Computed properties of HgZn2S3 (Pmm2)

The starting structure is that of ZnS (F-43m), with 1/3 of the Zn replaced by Hg in one ordered arrangement.

How was it computed?
We optimised the atoms and lattice with plane-wave HSE06 in our DFT code, keeping the symmetry. For comparison we relaxed it with the machine-learned potential SevenNet-0+D3(BJ) and PBEsol (our DFT code).

Computing times, on virtual CPUs of a shared AMD EPYC server
Method | k-points | One run
HSE06 (our DFT code) | 6×2×5 | 2.4 min on 2 CPUs
HSE06 (VASP) | 3×1×2 | not given
PBEsol (our DFT code) | 6×2×5 | 43 s on 1 CPU
r2SCAN (our DFT code) | 6×2×5 | 82 s on 1 CPU
mBJ (VASP) | 6×2×5 | not given
TASK (GPAW) | 6×2×5 | not given
HSE12 (our DFT code) | 4×1×3 | 80 s on 1 CPU
SevenNet-0+D3(BJ) | n/a | under 1 s on 1 CPU
One run is the wall time to compute the 12-atom cell from scratch, at fixed geometry with those k-points, plus any analysis of its bands, orbitals and charges, which differs between methods. Semilocal runs correct the energies, forces and stresses of HSE06 (VASP) for a coarse k-mesh, and a single run's time leaves them out.

The formation energy's elemental references include the S8 molecule.

Where are the atoms?
data_HgZn2S3
_symmetry_space_group_name_H-M 'Pmm2'
_symmetry_Int_Tables_number 25
_cell_length_a 3.933
_cell_length_b 11.855
_cell_length_c 5.606
_cell_angle_alpha 90
_cell_angle_beta 90
_cell_angle_gamma 90
loop_
_atom_site_label
_atom_site_fract_x
_atom_site_fract_y
_atom_site_fract_z
S1 0 0.5 0.2618
S2 0 0.17 0.2151
S3 0.5 0 0.768
S4 0.5 0.3463 0.7665
Zn1 0 0 0.9973
Zn2 0 0.3413 0.002
Zn3 0.5 0.5 0.5013
Hg1 0.5 0.1728 0.5021

Zn has 4 S at 2.35 to 2.38 Å; Hg has 4 S at 2.53 to 2.54 Å.

What does the calculation predict?
Formation energy (eV/atom): HSE06 gives −0.717, SevenNet-0+D3(BJ) gives −0.629, PBEsol gives −0.604
Bulk modulus (GPa): SevenNet-0+D3(BJ) gives 68, PBEsol gives 72
Shear modulus (GPa): SevenNet-0+D3(BJ) gives 22, PBEsol gives 27

What is known of its stability?
At 0 K, PBEsol finds no imaginary vibration at the zone centre.